Relaxed structures: BaZrO3

Shear strain was applied to BaZrO3 between [001] and [110]. The strain is the decrease of the right angle between them, in hundredths of a radian. Indices refer to the conventional cell of the ordered crystal (Pm-3m). Only the atoms relaxed in the strained cells.

BaZrO3 (Pm-3m), +0.75% shear strain between [001] and [110], relaxed in PBE (GPAW):
{"group": "C2/m", "cell": {"a": 5.974, "b": 5.974, "c": 4.224, "beta": 90.43}, "sites": [["Ba", "2a", 0, 0, 0], ["O", "2b", 0, 0.5, 0], ["O", "4f", 0.25, 0.25, 0.5], ["Zr", "2d", 0, 0.5, 0.5]]}

BaZrO3 (Pm-3m), +0.75% shear strain between [001] and [110], relaxed in PBEsol (Quantum ESPRESSO):
{"group": "C2/m", "cell": {"a": 5.919, "b": 5.919, "c": 4.185, "beta": 90.43}, "sites": [["Ba", "2a", 0, 0, 0], ["O", "2b", 0, 0.5, 0], ["O", "4f", 0.25, 0.25, 0.5], ["Zr", "2d", 0, 0.5, 0.5]]}

BaZrO3 (Pm-3m), +0.75% shear strain between [001] and [110], relaxed in optB88-vdW (SIESTA):
{"group": "C2/m", "cell": {"a": 5.978, "b": 5.978, "c": 4.227, "beta": 90.43}, "sites": [["Ba", "2a", 0, 0, 0], ["O", "2b", 0, 0.5, 0], ["O", "4f", 0.25, 0.25, 0.5], ["Zr", "2d", 0, 0.5, 0.5]]}

BaZrO3 (Pm-3m), +1.5% shear strain between [001] and [110], relaxed in PBE (GPAW):
{"group": "C2/m", "cell": {"a": 5.974, "b": 5.974, "c": 4.224, "beta": 90.86}, "sites": [["Ba", "2a", 0, 0, 0], ["O", "2b", 0, 0.5, 0], ["O", "4f", 0.25, 0.25, 0.5], ["Zr", "2d", 0, 0.5, 0.5]]}

BaZrO3 (Pm-3m), +1.5% shear strain between [001] and [110], relaxed in PBEsol (Quantum ESPRESSO):
{"group": "C2/m", "cell": {"a": 5.919, "b": 5.919, "c": 4.185, "beta": 90.86}, "sites": [["Ba", "2a", 0, 0, 0], ["O", "2b", 0, 0.5, 0], ["O", "4f", 0.25, 0.25, 0.5], ["Zr", "2d", 0, 0.5, 0.5]]}

BaZrO3 (Pm-3m), +1.5% shear strain between [001] and [110], relaxed in optB88-vdW (SIESTA):
{"group": "C2/m", "cell": {"a": 5.979, "b": 5.978, "c": 4.228, "beta": 90.86}, "sites": [["Ba", "2a", 0, 0, 0], ["O", "2b", 0, 0.5, 0], ["O", "4f", 0.25, 0.25, 0.5], ["Zr", "2d", 0, 0.5, 0.5]]}

BaZrO3 (Pm-3m), +2.25% shear strain between [001] and [110], relaxed in PBE (GPAW):
{"group": "C2/m", "cell": {"a": 5.974, "b": 5.974, "c": 4.224, "beta": 91.29}, "sites": [["Ba", "2a", 0, 0, 0], ["O", "2b", 0, 0.5, 0], ["O", "4f", 0.25, 0.25, 0.5], ["Zr", "2d", 0, 0.5, 0.5]]}

BaZrO3 (Pm-3m), +2.25% shear strain between [001] and [110], relaxed in LAK (VASP):
{"group": "C2/m", "cell": {"a": 5.996, "b": 5.996, "c": 4.24, "beta": 91.29}, "sites": [["Ba", "2a", 0, 0, 0], ["O", "2b", 0, 0.5, 0], ["O", "4f", 0.25, 0.25, 0.5], ["Zr", "2d", 0, 0.5, 0.5]]}

BaZrO3 (Pm-3m), +2.25% shear strain between [001] and [110], relaxed in optB88-vdW (SIESTA):
{"group": "C2/m", "cell": {"a": 5.979, "b": 5.978, "c": 4.228, "beta": 91.29}, "sites": [["Ba", "2a", 0, 0, 0], ["O", "2b", 0, 0.5, 0], ["O", "4f", 0.25, 0.25, 0.5], ["Zr", "2d", 0, 0.5, 0.5]]}
